Crystal record: SnPb4Se5S (C2/m)

SnPb4Se5S was built from Sn5Se5S (C2/m) by replacing 80% of the Sn by Pb in an ordered pattern.

VASP relaxed the cell in r2SCAN, with PBE PAW potentials (S, Se, Sn_d, Pb_d), a 450 eV cutoff, Gaussian smearing of 0.1 eV. That geometry also served for the hybrid HSE06 (VASP). A copy was also relaxed with PBEsol (GPAW) and the machine-learned potential PET-MAD-S 1.6.

Computing times, on virtual CPUs of a shared Intel Xeon server
Method | k-points | One run
r2SCAN (VASP) | 6×6×4 | not given
r2SCAN (GPAW) | 6×6×4 | 6.2 min on 8 CPUs
PBEsol (GPAW) | 6×6×4 | 3 min on 6 CPUs
HSE06 (VASP) | 6×6×4 | not given
PET-MAD-S 1.6 | n/a | under 1 s on 1 CPU
One run is the wall time to compute the 11-atom cell from scratch, at fixed geometry with those k-points, plus any analysis of its bands, orbitals and charges, which differs between methods. HSE06 (VASP) takes its exact exchange from every second k-point along each axis.

A machine-learned potential finds that this structure, once disturbed, distorts and gains at least 14 meV per atom. The formation energy's elemental references include the S8 molecule. HSE06 tends to make a metal's bands too wide and its moments too large, so a GGA is often nearer to measurement. The density of states is a broadened average over interpolated bands, and can be 20% or more from the value at the Fermi level itself.

{"space_group": "C2/m (No. 12)", "abc_angstrom": [13.113, 6.047, 8.552], "angles": [90, 109.26, 90], "sites": [["S", "2b", 0, 0.5, 0], ["Se", "2d", 0, 0.5, 0.5], ["Se", "4i", 0.1529, 0, 0.3093], ["Se", "4i", 0.1468, 0, 0.8411], ["Sn", "2a", 0, 0, 0], ["Pb", "4i", 0.3319, 0, 0.1673], ["Pb", "4i", 0.6563, 0, 0.3366]]}

Formation energy (eV/atom): r2SCAN gives −0.490, PBEsol gives −0.384, PET-MAD-S 1.6 gives −0.507
Volume per atom (Å³): r2SCAN gives 29.10, PBEsol gives 27.66, PET-MAD-S 1.6 gives 29.08
Bulk modulus (GPa): PET-MAD-S 1.6 gives 34
Density of states within 0.4 eV of E_F (states/eV per atom): r2SCAN gives 0.31, HSE06 gives 0.20, PBEsol gives 0.43

It has no band gap in r2SCAN. It has none in HSE06 either.

At 0 K, PET-MAD-S 1.6 finds it unstable, with imaginary vibration at the zone centre (down to 126i cm⁻¹).